Relaxed structures: CuTlTe2

Biaxial strain was applied to CuTlTe2 in the (001) plane. Positive strain is tensile. The atoms and the rest of the lattice relaxed, so that the only stress is the imposed one.

CuTlTe2 (I-42d), -0.5% biaxial strain in the (001) plane, relaxed in r2SCAN (our DFT code):
{"group": "I-42d", "cell": {"a": 6.275, "c": 12.731}, "sites": [["Cu", "4a", 0, 0, 0], ["Te", "8d", 0.2032, 0.75, 0.125], ["Tl", "4b", 0, 0, 0.5]]}

CuTlTe2 (I-42d), -0.5% biaxial strain in the (001) plane, relaxed in PBEsol (our DFT code):
{"group": "I-42d", "cell": {"a": 6.215, "c": 12.634}, "sites": [["Cu", "4a", 0, 0, 0], ["Te", "8d", 0.2008, 0.75, 0.125], ["Tl", "4b", 0, 0, 0.5]]}

CuTlTe2 (I-42d), -0.5% biaxial strain in the (001) plane, relaxed in r2SCAN+SOC (our DFT code):
{"group": "I-42d", "cell": {"a": 6.268, "c": 12.706}, "sites": [["Cu", "4a", 0, 0, 0], ["Te", "8d", 0.2042, 0.75, 0.125], ["Tl", "4b", 0, 0, 0.5]]}

CuTlTe2 (I-42d), -0.5% biaxial strain in the (001) plane, relaxed in HSE06 (our DFT code):
{"group": "I-42d", "cell": {"a": 6.266, "c": 12.771}, "sites": [["Cu", "4a", 0, 0, 0], ["Te", "8d", 0.2117, 0.75, 0.125], ["Tl", "4b", 0, 0, 0.5]]}

CuTlTe2 (I-42d), -1% biaxial strain in the (001) plane, relaxed in r2SCAN (our DFT code):
{"group": "I-42d", "cell": {"a": 6.244, "c": 12.808}, "sites": [["Cu", "4a", 0, 0, 0], ["Te", "8d", 0.203, 0.75, 0.125], ["Tl", "4b", 0, 0, 0.5]]}

CuTlTe2 (I-42d), -1% biaxial strain in the (001) plane, relaxed in PBEsol (our DFT code):
{"group": "I-42d", "cell": {"a": 6.184, "c": 12.713}, "sites": [["Cu", "4a", 0, 0, 0], ["Te", "8d", 0.2006, 0.75, 0.125], ["Tl", "4b", 0, 0, 0.5]]}

CuTlTe2 (I-42d), -1% biaxial strain in the (001) plane, relaxed in r2SCAN+SOC (our DFT code):
{"group": "I-42d", "cell": {"a": 6.236, "c": 12.782}, "sites": [["Cu", "4a", 0, 0, 0], ["Te", "8d", 0.204, 0.75, 0.125], ["Tl", "4b", 0, 0, 0.5]]}

CuTlTe2 (I-42d), -1% biaxial strain in the (001) plane, relaxed in HSE06 (our DFT code):
{"group": "I-42d", "cell": {"a": 6.235, "c": 12.844}, "sites": [["Cu", "4a", 0, 0, 0], ["Te", "8d", 0.2113, 0.75, 0.125], ["Tl", "4b", 0, 0, 0.5]]}

CuTlTe2 (I-42d), -1.5% biaxial strain in the (001) plane, relaxed in r2SCAN (our DFT code):
{"group": "I-42d", "cell": {"a": 6.212, "c": 12.884}, "sites": [["Cu", "4a", 0, 0, 0], ["Te", "8d", 0.2028, 0.75, 0.125], ["Tl", "4b", 0, 0, 0.5]]}

CuTlTe2 (I-42d), -1.5% biaxial strain in the (001) plane, relaxed in PBEsol (our DFT code):
{"group": "I-42d", "cell": {"a": 6.152, "c": 12.792}, "sites": [["Cu", "4a", 0, 0, 0], ["Te", "8d", 0.2003, 0.75, 0.125], ["Tl", "4b", 0, 0, 0.5]]}

CuTlTe2 (I-42d), -1.5% biaxial strain in the (001) plane, relaxed in r2SCAN+SOC (our DFT code):
{"group": "I-42d", "cell": {"a": 6.205, "c": 12.859}, "sites": [["Cu", "4a", 0, 0, 0], ["Te", "8d", 0.2038, 0.75, 0.125], ["Tl", "4b", 0, 0, 0.5]]}

CuTlTe2 (I-42d), -1.5% biaxial strain in the (001) plane, relaxed in HSE06 (our DFT code):
{"group": "I-42d", "cell": {"a": 6.203, "c": 12.917}, "sites": [["Cu", "4a", 0, 0, 0], ["Te", "8d", 0.211, 0.75, 0.125], ["Tl", "4b", 0, 0, 0.5]]}

CuTlTe2 (I-42d), -1.5% biaxial strain in the (001) plane, relaxed in LDA (CP2K):
{"group": "I-42d", "cell": {"a": 6.134, "c": 12.723}, "sites": [["Cu", "4a", 0, 0, 0], ["Te", "8d", 0.2017, 0.75, 0.125], ["Tl", "4b", 0, 0, 0.5]]}

CuTlTe2 (I-42d), -1.5% biaxial strain in the (001) plane, other dimensions held, relaxed in r2SCAN (our DFT code):
{"group": "I-42d", "cell": {"a": 6.212, "c": 12.654}, "sites": [["Cu", "4a", 0, 0, 0], ["Te", "8d", 0.2032, 0.75, 0.125], ["Tl", "4b", 0, 0, 0.5]]}

CuTlTe2 (I-42d), -1.5% biaxial strain in the (001) plane, other dimensions held, relaxed in PBEsol (our DFT code):
{"group": "I-42d", "cell": {"a": 6.152, "c": 12.553}, "sites": [["Cu", "4a", 0, 0, 0], ["Te", "8d", 0.2009, 0.75, 0.125], ["Tl", "4b", 0, 0, 0.5]]}

CuTlTe2 (I-42d), -1.5% biaxial strain in the (001) plane, other dimensions held, relaxed in r2SCAN+SOC (our DFT code):
{"group": "I-42d", "cell": {"a": 6.205, "c": 12.629}, "sites": [["Cu", "4a", 0, 0, 0], ["Te", "8d", 0.2041, 0.75, 0.125], ["Tl", "4b", 0, 0, 0.5]]}

CuTlTe2 (I-42d), -1.5% biaxial strain in the (001) plane, other dimensions held, relaxed in HSE06 (our DFT code):
{"group": "I-42d", "cell": {"a": 6.203, "c": 12.696}, "sites": [["Cu", "4a", 0, 0, 0], ["Te", "8d", 0.2109, 0.75, 0.125], ["Tl", "4b", 0, 0, 0.5]]}
